Relaxed structures: HfO2

In HfO2, one Hf atom in 8 was replaced by La or W. All runs used one cell of 24 atoms, in which the atoms and the lattice relaxed.

La substituting for Hf in HfO2 (P21/c), 1 in 8, spin-polarized, relaxed in PBE:
24
Lattice="4.4104 0.0569 5.4615 -5.1996 5.2 -0.0469 -5.3322 -5.3317 -0.052" pbc="T T T"
O -7.671 1.367 0.117
O -2.395 1.312 0.215
O -5.562 4.162 0.668
O -5.613 -1.128 0.785
Hf -3.995 0.128 1.099
Hf -9.22 0.16 1.058
Hf -1.632 -2.427 1.538
Hf -1.696 2.845 1.497
O -5.399 -3.723 1.793
O -5.182 1.579 1.937
O -3.149 -1.282 2.433
O -3.517 3.767 2.352
O -2.847 -4.189 2.766
O -2.807 1.228 2.911
O -1.281 3.664 3.35
O -0.917 -1.771 3.504
La -4.586 -2.74 3.828
Hf -4.33 2.365 3.844
Hf -2.038 -0.242 4.268
Hf 3.161 0.006 4.449
O -5.579 0.845 4.598
O -0.439 0.834 4.746
O 1.591 -1.25 5.202
O -3.553 -1.209 5.349

W substituting for Hf in HfO2 (P21/c), 1 in 8, spin-polarized, relaxed in PBE:
24
Lattice="4.2396 0.0099 5.227 -5.1541 5.1953 0.0372 -5.1512 -5.1924 0.0153" pbc="T T T"
O -2.335 1.365 0.076
O -7.485 1.33 0.152
O -5.641 -0.897 0.82
O -0.501 -0.86 0.82
Hf -9.065 0.215 1.144
Hf -3.941 0.244 1.085
Hf -1.704 -2.37 1.54
Hf -1.694 2.815 1.549
O -5.107 -3.477 1.904
O -5.139 1.711 1.861
O -3.313 -1.272 2.538
O -3.24 3.93 2.543
O -2.777 -3.915 2.742
O -2.787 1.258 2.729
O -0.93 -1.697 3.415
O -0.889 3.479 3.464
W -4.354 -2.81 3.703
Hf -4.377 2.379 3.742
Hf 3.016 -0.219 4.145
Hf -2.15 -0.228 4.157
O -0.432 0.903 4.442
O -5.593 0.922 4.505
O 1.417 -1.321 5.123
O -3.767 -1.33 5.156
